Relaxed structures: Cu2TlTe2

The amount of Ni in Cu2TlTe2 was varied, by putting it in place of one Cu atom in cells of 25 and 10 atoms. In each cell the atoms and the lattice relaxed.

Ni substituting for Cu in Cu2TlTe2 (I4/mmm), 10% Ni, relaxed in PBEsol:
{"group": "I-4", "cell": {"a": 8.707, "c": 15.36}, "sites": [["Cu", "2c", 0, 0.5, 0.25], ["Cu", "8g", 0.1, 0.8014, 0.75], ["Cu", "8g", 0.1039, 0.7999, 0.2502], ["Ni", "2d", 0, 0.5, 0.75], ["Te", "4e", 0, 0, 0.3621], ["Te", "8g", 0.0957, 0.3097, 0.8593], ["Te", "8g", 0.0958, 0.2968, 0.138], ["Tl", "2a", 0, 0, 0], ["Tl", "8g", 0.1025, 0.2972, 0.497]]}

Ni substituting for Cu in Cu2TlTe2 (I4/mmm), 10% Ni, relaxed in r2SCAN:
{"group": "I-4", "cell": {"a": 8.928, "c": 15.564}, "sites": [["Cu", "2c", 0, 0.5, 0.25], ["Cu", "8g", 0.1, 0.8018, 0.7499], ["Cu", "8g", 0.1051, 0.7997, 0.2505], ["Ni", "2d", 0, 0.5, 0.75], ["Te", "4e", 0, 0, 0.3589], ["Te", "8g", 0.0949, 0.296, 0.1414], ["Te", "8g", 0.0954, 0.3101, 0.8555], ["Tl", "2a", 0, 0, 0], ["Tl", "8g", 0.1013, 0.2969, 0.4955]]}

Ni substituting for Cu in Cu2TlTe2 (I4/mmm), 25% Ni, relaxed in PBEsol:
10
Lattice="-3.8505 3.8505 0 3.8556 3.8556 0 -1.9252 1.9252 -7.7281" pbc="T T T"
Te 0 3.792 -5.571
Te -3.848 3.912 -5.571
Ni 0.001 1.927 -3.864
Cu -1.924 3.852 -3.864
Cu 1.929 3.854 -3.864
Cu 0.004 5.78 -3.864
Te -1.864 1.928 -2.157
Te -1.984 5.775 -2.157
Tl 3.831 3.831 0
Tl 0.027 3.877 0

Ni substituting for Cu in Cu2TlTe2 (I4/mmm), 25% Ni, relaxed in r2SCAN:
10
Lattice="-3.9488 3.9488 0 3.9628 3.9628 0 -1.9744 1.9744 -7.812" pbc="T T T"
Te 0.006 3.893 -5.577
Te -3.947 4.012 -5.577
Ni 0.003 1.978 -3.906
Cu -1.971 3.952 -3.906
Cu 1.985 3.959 -3.906
Cu 0.01 5.934 -3.906
Te -1.911 1.976 -2.235
Te -2.03 5.929 -2.235
Tl 3.942 3.942 0
Tl 0.027 3.976 0
